Crystal record: Ta3Nb2Ru3 (Cmmm)

This crystal was modelled from V5Ru3 (Cmmm) by replacing 40% of the V by Nb in an ordered pattern, then replacing V by Ta.

How was it computed?
VASP relaxed the cell in r2SCAN, with PBE PAW potentials (Nb_sv, Ru_pv, Ta_pv), a 500 eV cutoff, Gaussian smearing of 0.1 eV. That geometry also served for r2SCAN-L (VASP). A copy was also relaxed with PBEsol (VASP) and the machine-learned potential PET-OMat-S.

Computing times, on virtual CPUs of a shared Intel Xeon server
Method | k-points | One run
r2SCAN (VASP) | 7×7×9 | not given
r2SCAN (GPAW) | 7×7×9 | 2.4 min on 8 CPUs
PBEsol (VASP) | 7×7×9 | not given
r2SCAN-L (VASP) | 7×7×9 | not given
PET-OMat-S | n/a | under 1 s on 1 CPU
One run is the wall time to compute the 8-atom cell from scratch, at fixed geometry with those k-points, plus any analysis of its bands, orbitals and charges, which differs between methods.

r2SCAN-L is an orbital-free form of r2SCAN, which takes the density's Laplacian in place of the kinetic energy density. The density of states is a broadened average over interpolated bands, and can be 20% or more from the value at the Fermi level itself.

What does the calculation predict?
Property | r2SCAN | PBEsol | PET-OMat-S | r2SCAN-L
Formation energy (eV/atom) | −0.305 | −0.249 | −0.247 | n/a
Volume per atom (Å³) | 16.22 | 15.89 | 16.49 | n/a
Bulk modulus (GPa) | n/a | n/a | 224 | n/a
Density of states at E_F (states/eV per atom) | 0.63 | 0.70 | n/a | 0.70

It has no band gap in r2SCAN, and the states at the Fermi level are mainly Ru d, Nb d and Ta d.

What is known of its stability?
At 0 K, PET-OMat-S finds no imaginary vibration in a supercell of 64 atoms.

Where are the atoms?
data_Ta3Nb2Ru3
_symmetry_space_group_name_H-M 'Cmmm'
_symmetry_Int_Tables_number 65
_cell_length_a 6.385
_cell_length_b 8.957
_cell_length_c 4.539
_cell_angle_alpha 90
_cell_angle_beta 90
_cell_angle_gamma 90
loop_
_atom_site_label
_atom_site_fract_x
_atom_site_fract_y
_atom_site_fract_z
Ta1 0 0 0
Nb1 0.25 0.25 0
Ta2 0.2514 0 0.5
Ru1 0 0.5 0
Ru2 0 0.2541 0.5